Relaxed structures: Al

One point defect at a time was put into pure Al: Al vacancy; O interstitial. The perfect cell has 27 atoms. Its lattice was held, and the atoms relaxed.

A neutral O interstitial in Al (Fm-3m), 27-atom cell, relaxed in PBEsol (VASP):
{"group": "F-43m", "cell": {"a": 12.047}, "sites": [["Al", "4c", 0.25, 0.25, 0.25], ["Al", "16e", 0.0834, 0.0834, 0.9166], ["Al", "16e", 0.0897, 0.0897, 0.5897], ["Al", "24g", 0.0837, 0.25, 0.75], ["Al", "48h", 0.0837, 0.0837, 0.2493], ["O", "4b", 0, 0, 0.5]]}
